Monoclinic Ta5WNb2C6 from first principles

Ta5WNb2C6 was modelled from Ta3NbC3 (R3m; itself made from Ta4C3 by substitution) by replacing 16.7% of the Ta by W in an ordered pattern.

Method
PBEsol: plane-wave DFT (VASP), gave the structure
PET-OMat-S: machine-learned potential, relaxed for itself

Computing times, on virtual CPUs of a shared server
Method | k-points | Work | Runs | Total CPU time
PBEsol (VASP) | 10×6×3 | 5 cells of 14 atoms, relaxed | 38 | 5.9 h
PET-OMat-S | n/a | 5 cells of 14 atoms, relaxed, some with phonons and elastic constants | 329 | 2.6 min
This crystal was computed as one of a series. A total includes any relaxation, mostly from another method's geometry, and further runs for band edges, spin states, other properties or references, whose cells and meshes can differ.

The density of states is a broadened average over interpolated bands, and can be 20% or more from the value at the Fermi level itself. The formation energy's elemental references include diamond-cubic C.

Structure
data_Ta5WNb2C6
_symmetry_space_group_name_H-M 'Pm'
_symmetry_Int_Tables_number 6
_cell_length_a 5.364
_cell_length_b 3.099
_cell_length_c 10.276
_cell_angle_alpha 90
_cell_angle_beta 99.99
_cell_angle_gamma 90
loop_
_atom_site_label
_atom_site_fract_x
_atom_site_fract_y
_atom_site_fract_z
C1 0.5018 0 0.5091
C2 0.0033 0.5 0.5096
C3 0.5002 0.5 0.9895
C4 0.9942 0 0.9902
C5 0.0788 0 0.2491
C6 0.5873 0.5 0.2509
Nb1 0.2938 0.5 0.3834
Nb2 0.7944 0 0.3835
W1 0.8727 0.5 0.1191
Ta1 0.3744 0 0.1213
Ta2 0.6249 0 0.8723
Ta3 0.126 0.5 0.8739
Ta4 0.209 0 0.6293
Ta5 0.7091 0.5 0.6288

Stability
At 0 K, PET-OMat-S finds no imaginary vibration in a supercell of 56 atoms. Its PBEsol energy of mixing from Ta3NbC3 and W3NbC3 in the R3m structure is +22 meV/atom.

Properties
Formation energy (eV/atom): PBEsol gives −0.524, PET-OMat-S gives −0.473
Volume per atom (Å³): PBEsol gives 12.02, PET-OMat-S gives 12.36
Bulk modulus (GPa): PET-OMat-S gives 268
Density of states within 0.4 eV of E_F (states/eV per atom): PBEsol gives 0.32

It has no band gap in PBEsol.